Relaxed structures: AgAlSe2

In AgAlSe2, every Se atom was replaced by S or Te. Each began in the structure of AgAlSe2, and the atoms and the lattice relaxed within its symmetry.

AgAlS2 (I-42d), held on the lattice of AgAlSe2, relaxed in PBE (VASP):
{"group": "I-42d", "cell": {"a": 6.027, "c": 11.131}, "sites": [["Ag", "4a", 0, 0, 0], ["Al", "4b", 0, 0, 0.5], ["S", "8d", 0.1948, 0.75, 0.625]]}
